Crystal record: Ag2ZnSiS4 (I-42m)

Ag2ZnSiS4 was derived from Ag2ZnSnS4 (I-42m) by replacing Sn by Si.

Method
r2SCAN: meta-GGA DFT (VASP), gave the structure
PBE: plane-wave DFT (VASP), relaxed for itself
SevenNet-0: machine-learned potential, relaxed for itself
PW91: plane-wave DFT (GPAW), at the r2SCAN geometry

Computing times, on virtual CPUs of a shared server
Method | k-points | One run
r2SCAN (VASP) | 7×7×7 | not given
r2SCAN (GPAW) | 7×7×7 | 5 min on 8 CPUs
PBE (VASP) | 7×7×7 | not given
PW91 (GPAW) | 7×7×7 | 3.5 min on 2 CPUs
SevenNet-0 | n/a | under 1 s on 1 CPU
One run is the wall time to compute the 8-atom cell from scratch, at fixed geometry with those k-points, plus any analysis of its bands, orbitals and charges, which differs between methods.

The formation energy's elemental references include the S8 molecule.

Structure
data_Ag2ZnSiS4
_symmetry_space_group_name_H-M 'I-42m'
_symmetry_Int_Tables_number 121
_cell_length_a 5.254
_cell_length_b 5.254
_cell_length_c 12.013
_cell_angle_alpha 90
_cell_angle_beta 90
_cell_angle_gamma 90
loop_
_atom_site_label
_atom_site_fract_x
_atom_site_fract_y
_atom_site_fract_z
S1 0.232 0.232 0.3944
Zn1 0 0 0
Ag1 0 0.5 0.25
Si1 0 0 0.5

Zn has 4 S at 2.36 Å; Si has 4 S at 2.14 Å; Ag has 4 S at 2.54 Å.

Properties
Property | Method and value
Band gap (eV) | r2SCAN gives 1.66, PBE gives 1.12, PW91 gives 1.18
Formation energy (eV/atom) | r2SCAN gives −0.587, PBE gives −0.467, SevenNet-0 gives −0.471
Volume per atom (Å³) | r2SCAN gives 20.72, PBE gives 21.27, SevenNet-0 gives 21.35
Bulk modulus (GPa) | SevenNet-0 gives 51
Harmonic-mean electron mass (m_e) | r2SCAN gives 0.226, PBE gives 0.194
Harmonic-mean hole mass (m_e) | r2SCAN gives 1.09, PBE gives 1.08

In r2SCAN the gap is indirect; the valence edge is mainly S p and Ag d.

Stability
At 0 K, SevenNet-0 finds no imaginary vibration in a supercell of 64 atoms.